Relaxed structures: MnCoSb

In MnCoSb, one Sb atom in 8 (site 1 of 2) was replaced by Si or Ge. All runs used one cell of 24 atoms, in which the atoms and the lattice relaxed.

MnCoSb (Fm-3m), spin-polarized, relaxed in PBEsol (our DFT code):
{"group": "Fm-3m", "cell": {"a": 11.382}, "sites": [["Co", "32f", 0.1207, 0.1207, 0.1207], ["Mn", "4a", 0, 0, 0], ["Mn", "4b", 0, 0, 0.5], ["Mn", "24d", 0, 0.25, 0.25], ["Sb", "8c", 0.25, 0.25, 0.25], ["Sb", "24e", 0, 0, 0.2694]]}

Si substituting for Sb (site 1 of 2) in MnCoSb (Fm-3m), 1 in 8, spin-polarized, relaxed in PBEsol (our DFT code):
{"group": "F-43m", "cell": {"a": 11.289}, "sites": [["Co", "16e", 0.1197, 0.1197, 0.1197], ["Co", "16e", 0.1238, 0.1238, 0.8762], ["Mn", "4a", 0, 0, 0], ["Mn", "4b", 0, 0, 0.5], ["Mn", "24g", 0.0072, 0.25, 0.75], ["Sb", "4c", 0.25, 0.25, 0.25], ["Sb", "24f", 0, 0, 0.2705], ["Si", "4d", 0.25, 0.25, 0.75]]}

Si substituting for Sb (site 1 of 2) in MnCoSb (Fm-3m), 1 in 8, spin-polarized, relaxed in r2SCAN (VASP):
{"group": "F-43m", "cell": {"a": 11.569}, "sites": [["Co", "16e", 0.1216, 0.1216, 0.1216], ["Co", "16e", 0.1255, 0.1255, 0.8745], ["Mn", "4a", 0, 0, 0], ["Mn", "4b", 0, 0, 0.5], ["Mn", "24g", 0.0075, 0.25, 0.75], ["Sb", "4c", 0.25, 0.25, 0.25], ["Sb", "24f", 0, 0, 0.2596], ["Si", "4d", 0.25, 0.25, 0.75]]}

Ge substituting for Sb (site 1 of 2) in MnCoSb (Fm-3m), 1 in 8, spin-polarized, relaxed in PBEsol (our DFT code):
{"group": "F-43m", "cell": {"a": 11.312}, "sites": [["Co", "16e", 0.12, 0.12, 0.12], ["Co", "16e", 0.122, 0.122, 0.878], ["Ge", "4d", 0.25, 0.25, 0.75], ["Mn", "4a", 0, 0, 0], ["Mn", "4b", 0, 0, 0.5], ["Mn", "24g", 0.0057, 0.25, 0.75], ["Sb", "4c", 0.25, 0.25, 0.25], ["Sb", "24f", 0, 0, 0.2704]]}

Ge substituting for Sb (site 1 of 2) in MnCoSb (Fm-3m), 1 in 8, spin-polarized, relaxed in r2SCAN (VASP):
{"group": "F-43m", "cell": {"a": 11.594}, "sites": [["Co", "16e", 0.1217, 0.1217, 0.1217], ["Co", "16e", 0.1237, 0.1237, 0.8763], ["Ge", "4d", 0.25, 0.25, 0.75], ["Mn", "4a", 0, 0, 0], ["Mn", "4b", 0, 0, 0.5], ["Mn", "24g", 0.0059, 0.25, 0.75], ["Sb", "4c", 0.25, 0.25, 0.25], ["Sb", "24f", 0, 0, 0.2594]]}
